Relaxed structures: SnGeSi10

In SnGeSi10, one Sn atom in 4 was replaced by In, Pb or Bi. All runs used one cell of 48 atoms, in which the atoms and the lattice relaxed.

SnGeSi10 (Pmm2), relaxed in r2SCAN:
{"group": "Pmm2", "cell": {"a": 3.92, "b": 3.924, "c": 16.698}, "sites": [["Ge", "1a", 0, 0, 0.1743], ["Si", "1a", 0, 0, 0.4983], ["Si", "1a", 0, 0, 0.8186], ["Si", "1b", 0, 0.5, 0.0909], ["Si", "1b", 0, 0.5, 0.418], ["Si", "1b", 0, 0.5, 0.7395], ["Si", "1c", 0.5, 0, 0.2576], ["Si", "1c", 0.5, 0, 0.5787], ["Si", "1d", 0.5, 0.5, 0.0121], ["Si", "1d", 0.5, 0.5, 0.3376], ["Si", "1d", 0.5, 0.5, 0.659], ["Sn", "1c", 0.5, 0, 0.9154]]}

SnGeSi10 (Pmm2), relaxed in PBEsol:
{"group": "Pmm2", "cell": {"a": 3.913, "b": 3.918, "c": 16.653}, "sites": [["Ge", "1b", 0, 0.5, 0.1744], ["Si", "1a", 0, 0, 0.0909], ["Si", "1a", 0, 0, 0.4181], ["Si", "1a", 0, 0, 0.7393], ["Si", "1b", 0, 0.5, 0.4983], ["Si", "1b", 0, 0.5, 0.8184], ["Si", "1c", 0.5, 0, 0.0121], ["Si", "1c", 0.5, 0, 0.3377], ["Si", "1c", 0.5, 0, 0.6589], ["Si", "1d", 0.5, 0.5, 0.2579], ["Si", "1d", 0.5, 0.5, 0.5787], ["Sn", "1d", 0.5, 0.5, 0.9153]]}

SnGeSi10 (Pmm2), relaxed in r2SCAN+rVV10:
{"group": "Pmm2", "cell": {"a": 3.913, "b": 3.917, "c": 16.664}, "sites": [["Ge", "1a", 0, 0, 0.1743], ["Si", "1a", 0, 0, 0.4983], ["Si", "1a", 0, 0, 0.8186], ["Si", "1b", 0, 0.5, 0.091], ["Si", "1b", 0, 0.5, 0.418], ["Si", "1b", 0, 0.5, 0.7396], ["Si", "1c", 0.5, 0, 0.2576], ["Si", "1c", 0.5, 0, 0.5787], ["Si", "1d", 0.5, 0.5, 0.0122], ["Si", "1d", 0.5, 0.5, 0.3375], ["Si", "1d", 0.5, 0.5, 0.659], ["Sn", "1c", 0.5, 0, 0.9154]]}

SnGeSi10 (Pmm2), relaxed in HISS:
{"group": "Pmm2", "cell": {"a": 3.903, "b": 3.904, "c": 16.629}, "sites": [["Ge", "1a", 0, 0, 0.8259], ["Si", "1a", 0, 0, 0.1808], ["Si", "1a", 0, 0, 0.5016], ["Si", "1b", 0, 0.5, 0.4212], ["Si", "1b", 0, 0.5, 0.7427], ["Si", "1c", 0.5, 0, 0.2602], ["Si", "1c", 0.5, 0, 0.5821], ["Si", "1c", 0.5, 0, 0.9093], ["Si", "1d", 0.5, 0.5, 0.3407], ["Si", "1d", 0.5, 0.5, 0.6626], ["Si", "1d", 0.5, 0.5, 0.9883], ["Sn", "1b", 0, 0.5, 0.0846]]}

SnGeSi10 (Pmm2), relaxed in HSE06:
{"group": "Pmm2", "cell": {"a": 3.918, "b": 3.919, "c": 16.695}, "sites": [["Ge", "1a", 0, 0, 0.8257], ["Si", "1a", 0, 0, 0.1813], ["Si", "1a", 0, 0, 0.5016], ["Si", "1b", 0, 0.5, 0.4213], ["Si", "1b", 0, 0.5, 0.7422], ["Si", "1c", 0.5, 0, 0.2605], ["Si", "1c", 0.5, 0, 0.5819], ["Si", "1c", 0.5, 0, 0.9093], ["Si", "1d", 0.5, 0.5, 0.3409], ["Si", "1d", 0.5, 0.5, 0.6623], ["Si", "1d", 0.5, 0.5, 0.9882], ["Sn", "1b", 0, 0.5, 0.0848]]}

In substituting for Sn in SnGeSi10 (Pmm2), 1 in 4, spin-polarized, relaxed in r2SCAN:
{"group": "Fmm2", "cell": {"a": 7.801, "b": 15.65, "c": 33.652}, "sites": [["Ge", "8c", 0, 0.1255, 0.4625], ["Ge", "8c", 0, 0.1259, 0.963], ["In", "4a", 0, 0, 0.3317], ["Si", "4a", 0, 0, 0.0039], ["Si", "4a", 0, 0, 0.1645], ["Si", "4a", 0, 0, 0.5036], ["Si", "4a", 0, 0, 0.6642], ["Si", "8b", 0.25, 0.25, 0.0443], ["Si", "8b", 0.25, 0.25, 0.2037], ["Si", "8b", 0.25, 0.25, 0.381], ["Si", "8c", 0, 0.1244, 0.124], ["Si", "8c", 0, 0.1244, 0.2833], ["Si", "8c", 0, 0.1249, 0.6241], ["Si", "8c", 0, 0.1257, 0.784], ["Si", "8c", 0, 0.2495, 0.1638], ["Si", "8c", 0, 0.2496, 0.5045], ["Si", "8d", 0.2475, 0, 0.3826], ["Si", "8d", 0.2495, 0, 0.7045], ["Si", "8d", 0.2496, 0, 0.5438], ["Si", "16e", 0.2486, 0.1256, 0.9208], ["Si", "16e", 0.2498, 0.1258, 0.2443], ["Si", "16e", 0.25, 0.1246, 0.584], ["Sn", "4a", 0, 0, 0.8325], ["Sn", "8c", 0, 0.2486, 0.3324]]}

In substituting for Sn in SnGeSi10 (Pmm2), 1 in 4, spin-polarized, relaxed in PBEsol:
{"group": "Fmm2", "cell": {"a": 7.785, "b": 15.616, "c": 33.57}, "sites": [["Ge", "8c", 0, 0.1256, 0.4624], ["Ge", "8c", 0, 0.1259, 0.963], ["In", "4a", 0, 0, 0.3317], ["Si", "4a", 0, 0, 0.004], ["Si", "4a", 0, 0, 0.1646], ["Si", "4a", 0, 0, 0.5036], ["Si", "4a", 0, 0, 0.6643], ["Si", "8b", 0.25, 0.25, 0.0445], ["Si", "8b", 0.25, 0.25, 0.2037], ["Si", "8b", 0.25, 0.25, 0.3809], ["Si", "8c", 0, 0.1242, 0.2833], ["Si", "8c", 0, 0.1242, 0.1241], ["Si", "8c", 0, 0.1249, 0.6242], ["Si", "8c", 0, 0.1256, 0.784], ["Si", "8c", 0, 0.2494, 0.1638], ["Si", "8c", 0, 0.2496, 0.5046], ["Si", "8d", 0.2468, 0, 0.3825], ["Si", "8d", 0.2494, 0, 0.7045], ["Si", "8d", 0.2495, 0, 0.5438], ["Si", "16e", 0.2485, 0.1256, 0.9207], ["Si", "16e", 0.2498, 0.1258, 0.2442], ["Si", "16e", 0.25, 0.1246, 0.5841], ["Sn", "4a", 0, 0, 0.8326], ["Sn", "8c", 0, 0.2486, 0.3323]]}

In substituting for Sn in SnGeSi10 (Pmm2), 1 in 4, spin-polarized, relaxed in r2SCAN+rVV10:
{"group": "Fmm2", "cell": {"a": 7.784, "b": 15.619, "c": 33.587}, "sites": [["Ge", "8c", 0, 0.1255, 0.5376], ["Ge", "8c", 0, 0.1259, 0.037], ["In", "4a", 0, 0, 0.6683], ["Si", "4a", 0, 0, 0.3358], ["Si", "4a", 0, 0, 0.4965], ["Si", "4a", 0, 0, 0.8355], ["Si", "4a", 0, 0, 0.9962], ["Si", "8b", 0.25, 0.25, 0.119], ["Si", "8b", 0.25, 0.25, 0.2962], ["Si", "8b", 0.25, 0.25, 0.4557], ["Si", "8c", 0, 0.1243, 0.876], ["Si", "8c", 0, 0.1244, 0.7167], ["Si", "8c", 0, 0.1249, 0.3759], ["Si", "8c", 0, 0.1257, 0.216], ["Si", "8c", 0, 0.2495, 0.8362], ["Si", "8c", 0, 0.2496, 0.4955], ["Si", "8d", 0.2474, 0, 0.6174], ["Si", "8d", 0.2494, 0, 0.2955], ["Si", "8d", 0.2496, 0, 0.4563], ["Si", "16e", 0.2486, 0.1256, 0.0792], ["Si", "16e", 0.2498, 0.1258, 0.7557], ["Si", "16e", 0.25, 0.1246, 0.416], ["Sn", "4a", 0, 0, 0.1675], ["Sn", "8c", 0, 0.2486, 0.6675]]}

Pb substituting for Sn in SnGeSi10 (Pmm2), 1 in 4, relaxed in r2SCAN:
{"group": "Fmm2", "cell": {"a": 7.854, "b": 15.693, "c": 33.451}, "sites": [["Ge", "8c", 0, 0.1251, 0.5377], ["Ge", "8c", 0, 0.1256, 0.0374], ["Pb", "4a", 0, 0, 0.6673], ["Si", "4a", 0, 0, 0.3357], ["Si", "4a", 0, 0, 0.4962], ["Si", "4a", 0, 0, 0.8357], ["Si", "4a", 0, 0, 0.9961], ["Si", "8b", 0.25, 0.25, 0.1189], ["Si", "8b", 0.25, 0.25, 0.296], ["Si", "8b", 0.25, 0.25, 0.456], ["Si", "8c", 0, 0.1247, 0.876], ["Si", "8c", 0, 0.1249, 0.2157], ["Si", "8c", 0, 0.1249, 0.3759], ["Si", "8c", 0, 0.1272, 0.7167], ["Si", "8c", 0, 0.2497, 0.4958], ["Si", "8c", 0, 0.2497, 0.836], ["Si", "8d", 0.246, 0, 0.118], ["Si", "8d", 0.2499, 0, 0.4563], ["Si", "8d", 0.25, 0, 0.2956], ["Si", "16e", 0.2493, 0.1254, 0.0792], ["Si", "16e", 0.2493, 0.1254, 0.2556], ["Si", "16e", 0.25, 0.1248, 0.416], ["Sn", "4a", 0, 0, 0.1673], ["Sn", "8c", 0, 0.2498, 0.1673]]}

Pb substituting for Sn in SnGeSi10 (Pmm2), 1 in 4, relaxed in PBEsol:
{"group": "Fmm2", "cell": {"a": 7.842, "b": 15.662, "c": 33.36}, "sites": [["Ge", "8c", 0, 0.1251, 0.5377], ["Ge", "8c", 0, 0.1256, 0.0373], ["Pb", "4a", 0, 0, 0.6674], ["Si", "4a", 0, 0, 0.3357], ["Si", "4a", 0, 0, 0.4961], ["Si", "4a", 0, 0, 0.8356], ["Si", "4a", 0, 0, 0.996], ["Si", "8b", 0.25, 0.25, 0.119], ["Si", "8b", 0.25, 0.25, 0.2961], ["Si", "8b", 0.25, 0.25, 0.4559], ["Si", "8c", 0, 0.1246, 0.876], ["Si", "8c", 0, 0.1249, 0.3759], ["Si", "8c", 0, 0.125, 0.2158], ["Si", "8c", 0, 0.1273, 0.7168], ["Si", "8c", 0, 0.2496, 0.4957], ["Si", "8c", 0, 0.2496, 0.836], ["Si", "8d", 0.2459, 0, 0.118], ["Si", "8d", 0.2498, 0, 0.4562], ["Si", "8d", 0.25, 0, 0.2956], ["Si", "16e", 0.2492, 0.1254, 0.2557], ["Si", "16e", 0.2492, 0.1254, 0.0792], ["Si", "16e", 0.25, 0.1248, 0.4159], ["Sn", "4a", 0, 0, 0.1674], ["Sn", "8c", 0, 0.2498, 0.1673]]}

Pb substituting for Sn in SnGeSi10 (Pmm2), 1 in 4, relaxed in r2SCAN+rVV10:
{"group": "Fmm2", "cell": {"a": 7.839, "b": 15.661, "c": 33.381}, "sites": [["Ge", "8c", 0, 0.1251, 0.5378], ["Ge", "8c", 0, 0.1256, 0.0374], ["Pb", "4a", 0, 0, 0.6673], ["Si", "4a", 0, 0, 0.3357], ["Si", "4a", 0, 0, 0.4963], ["Si", "4a", 0, 0, 0.8356], ["Si", "4a", 0, 0, 0.9962], ["Si", "8b", 0.25, 0.25, 0.1189], ["Si", "8b", 0.25, 0.25, 0.296], ["Si", "8b", 0.25, 0.25, 0.456], ["Si", "8c", 0, 0.1247, 0.876], ["Si", "8c", 0, 0.1249, 0.3759], ["Si", "8c", 0, 0.1249, 0.2157], ["Si", "8c", 0, 0.1272, 0.7166], ["Si", "8c", 0, 0.2497, 0.4959], ["Si", "8c", 0, 0.2497, 0.836], ["Si", "8d", 0.246, 0, 0.118], ["Si", "8d", 0.2499, 0, 0.4563], ["Si", "8d", 0.25, 0, 0.2956], ["Si", "16e", 0.2492, 0.1254, 0.2555], ["Si", "16e", 0.2493, 0.1254, 0.0792], ["Si", "16e", 0.25, 0.1248, 0.416], ["Sn", "4a", 0, 0, 0.1673], ["Sn", "8c", 0, 0.2498, 0.1673]]}

Pb substituting for Sn in SnGeSi10 (Pmm2), 1 in 4, relaxed in HISS:
{"group": "Fmm2", "cell": {"a": 7.81, "b": 15.626, "c": 33.304}, "sites": [["Ge", "8c", 0, 0.1251, 0.5379], ["Ge", "8c", 0, 0.1255, 0.0376], ["Pb", "4a", 0, 0, 0.6673], ["Si", "4a", 0, 0, 0.3356], ["Si", "4a", 0, 0, 0.4964], ["Si", "4a", 0, 0, 0.8356], ["Si", "4a", 0, 0, 0.9963], ["Si", "8b", 0.25, 0.25, 0.1192], ["Si", "8b", 0.25, 0.25, 0.2958], ["Si", "8b", 0.25, 0.25, 0.4561], ["Si", "8c", 0, 0.1247, 0.8759], ["Si", "8c", 0, 0.1249, 0.2154], ["Si", "8c", 0, 0.1249, 0.3759], ["Si", "8c", 0, 0.127, 0.7162], ["Si", "8c", 0, 0.2497, 0.496], ["Si", "8c", 0, 0.2497, 0.8359], ["Si", "8d", 0.2464, 0, 0.1183], ["Si", "8d", 0.2499, 0, 0.4563], ["Si", "8d", 0.25, 0, 0.2954], ["Si", "16e", 0.2494, 0.1253, 0.0794], ["Si", "16e", 0.2494, 0.1253, 0.2554], ["Si", "16e", 0.25, 0.1248, 0.416], ["Sn", "4a", 0, 0, 0.1673], ["Sn", "8c", 0, 0.2498, 0.1673]]}

Pb substituting for Sn in SnGeSi10 (Pmm2), 1 in 4, relaxed in HSE06:
{"group": "Fmm2", "cell": {"a": 7.842, "b": 15.686, "c": 33.44}, "sites": [["Ge", "8c", 0, 0.1251, 0.5378], ["Ge", "8c", 0, 0.1255, 0.0374], ["Pb", "4a", 0, 0, 0.6674], ["Si", "4a", 0, 0, 0.3357], ["Si", "4a", 0, 0, 0.4962], ["Si", "4a", 0, 0, 0.8356], ["Si", "4a", 0, 0, 0.9961], ["Si", "8b", 0.25, 0.25, 0.1191], ["Si", "8b", 0.25, 0.25, 0.2959], ["Si", "8b", 0.25, 0.25, 0.4559], ["Si", "8c", 0, 0.1247, 0.8759], ["Si", "8c", 0, 0.1249, 0.3758], ["Si", "8c", 0, 0.1249, 0.2157], ["Si", "8c", 0, 0.1271, 0.7165], ["Si", "8c", 0, 0.2497, 0.4958], ["Si", "8c", 0, 0.2497, 0.8359], ["Si", "8d", 0.2462, 0, 0.1182], ["Si", "8d", 0.2499, 0, 0.4562], ["Si", "8d", 0.25, 0, 0.2955], ["Si", "16e", 0.2493, 0.1254, 0.0794], ["Si", "16e", 0.2493, 0.1254, 0.2556], ["Si", "16e", 0.25, 0.1248, 0.4159], ["Sn", "4a", 0, 0, 0.1674], ["Sn", "8c", 0, 0.2498, 0.1674]]}

Bi substituting for Sn in SnGeSi10 (Pmm2), 1 in 4, relaxed in r2SCAN:
{"group": "Fmm2", "cell": {"a": 7.865, "b": 15.701, "c": 33.373}, "sites": [["Bi", "4a", 0, 0, 0.6672], ["Ge", "8c", 0, 0.1249, 0.5372], ["Ge", "8c", 0, 0.1254, 0.037], ["Si", "4a", 0, 0, 0.3361], ["Si", "4a", 0, 0, 0.4956], ["Si", "4a", 0, 0, 0.8359], ["Si", "4a", 0, 0, 0.9956], ["Si", "8b", 0.25, 0.25, 0.1187], ["Si", "8b", 0.25, 0.25, 0.2963], ["Si", "8b", 0.25, 0.25, 0.4557], ["Si", "8c", 0, 0.1248, 0.876], ["Si", "8c", 0, 0.125, 0.3761], ["Si", "8c", 0, 0.1258, 0.2164], ["Si", "8c", 0, 0.1299, 0.718], ["Si", "8c", 0, 0.2496, 0.4953], ["Si", "8c", 0, 0.2498, 0.8362], ["Si", "8d", 0.2383, 0, 0.1169], ["Si", "8d", 0.2497, 0, 0.2962], ["Si", "8d", 0.25, 0, 0.9559], ["Si", "16e", 0.2483, 0.125, 0.2562], ["Si", "16e", 0.2497, 0.1261, 0.0787], ["Si", "16e", 0.2499, 0.1249, 0.9159], ["Sn", "4a", 0, 0, 0.1685], ["Sn", "8c", 0, 0.2494, 0.167]]}

Bi substituting for Sn in SnGeSi10 (Pmm2), 1 in 4, relaxed in PBEsol:
{"group": "Fmm2", "cell": {"a": 7.854, "b": 15.673, "c": 33.266}, "sites": [["Bi", "4a", 0, 0, 0.6672], ["Ge", "8c", 0, 0.1249, 0.5371], ["Ge", "8c", 0, 0.1253, 0.037], ["Si", "4a", 0, 0, 0.3361], ["Si", "4a", 0, 0, 0.4954], ["Si", "4a", 0, 0, 0.8359], ["Si", "4a", 0, 0, 0.9955], ["Si", "8b", 0.25, 0.25, 0.1187], ["Si", "8b", 0.25, 0.25, 0.2964], ["Si", "8b", 0.25, 0.25, 0.4556], ["Si", "8c", 0, 0.1248, 0.876], ["Si", "8c", 0, 0.125, 0.376], ["Si", "8c", 0, 0.1261, 0.2166], ["Si", "8c", 0, 0.13, 0.7181], ["Si", "8c", 0, 0.2496, 0.4952], ["Si", "8c", 0, 0.2498, 0.8362], ["Si", "8d", 0.2378, 0, 0.1169], ["Si", "8d", 0.2497, 0, 0.2963], ["Si", "8d", 0.2499, 0, 0.9558], ["Si", "16e", 0.2482, 0.125, 0.2564], ["Si", "16e", 0.2497, 0.1261, 0.0787], ["Si", "16e", 0.2499, 0.1249, 0.9158], ["Sn", "4a", 0, 0, 0.1687], ["Sn", "8c", 0, 0.2494, 0.167]]}

Bi substituting for Sn in SnGeSi10 (Pmm2), 1 in 4, relaxed in r2SCAN+rVV10:
{"group": "Fmm2", "cell": {"a": 7.85, "b": 15.67, "c": 33.302}, "sites": [["Bi", "4a", 0, 0, 0.6672], ["Ge", "8c", 0, 0.1249, 0.5372], ["Ge", "8c", 0, 0.1254, 0.037], ["Si", "4a", 0, 0, 0.3361], ["Si", "4a", 0, 0, 0.4957], ["Si", "4a", 0, 0, 0.8359], ["Si", "4a", 0, 0, 0.9957], ["Si", "8b", 0.25, 0.25, 0.1187], ["Si", "8b", 0.25, 0.25, 0.2963], ["Si", "8b", 0.25, 0.25, 0.4557], ["Si", "8c", 0, 0.1248, 0.876], ["Si", "8c", 0, 0.125, 0.3761], ["Si", "8c", 0, 0.1259, 0.2164], ["Si", "8c", 0, 0.1299, 0.7179], ["Si", "8c", 0, 0.2496, 0.4953], ["Si", "8c", 0, 0.2498, 0.8362], ["Si", "8d", 0.2384, 0, 0.1169], ["Si", "8d", 0.2497, 0, 0.2962], ["Si", "8d", 0.25, 0, 0.956], ["Si", "16e", 0.2483, 0.125, 0.2562], ["Si", "16e", 0.2497, 0.1261, 0.0787], ["Si", "16e", 0.2499, 0.1249, 0.9159], ["Sn", "4a", 0, 0, 0.1685], ["Sn", "8c", 0, 0.2494, 0.167]]}

Bi substituting for Sn in SnGeSi10 (Pmm2), 1 in 4, relaxed in HSE06:
{"group": "Fmm2", "cell": {"a": 7.84, "b": 15.681, "c": 33.448}, "sites": [["Bi", "4a", 0, 0, 0.6672], ["Ge", "8c", 0, 0.125, 0.5374], ["Ge", "8c", 0, 0.1254, 0.0372], ["Si", "4a", 0, 0, 0.336], ["Si", "4a", 0, 0, 0.4957], ["Si", "4a", 0, 0, 0.8358], ["Si", "4a", 0, 0, 0.9958], ["Si", "8b", 0.25, 0.25, 0.1189], ["Si", "8b", 0.25, 0.25, 0.2961], ["Si", "8b", 0.25, 0.25, 0.4556], ["Si", "8c", 0, 0.1247, 0.8759], ["Si", "8c", 0, 0.125, 0.3759], ["Si", "8c", 0, 0.126, 0.2163], ["Si", "8c", 0, 0.1297, 0.7177], ["Si", "8c", 0, 0.2496, 0.4953], ["Si", "8c", 0, 0.2498, 0.8361], ["Si", "8d", 0.2383, 0, 0.1171], ["Si", "8d", 0.2496, 0, 0.296], ["Si", "8d", 0.25, 0, 0.4559], ["Si", "16e", 0.2483, 0.1251, 0.2561], ["Si", "16e", 0.2497, 0.1261, 0.079], ["Si", "16e", 0.2499, 0.1248, 0.9158], ["Sn", "4a", 0, 0, 0.1686], ["Sn", "8c", 0, 0.2495, 0.1671]]}
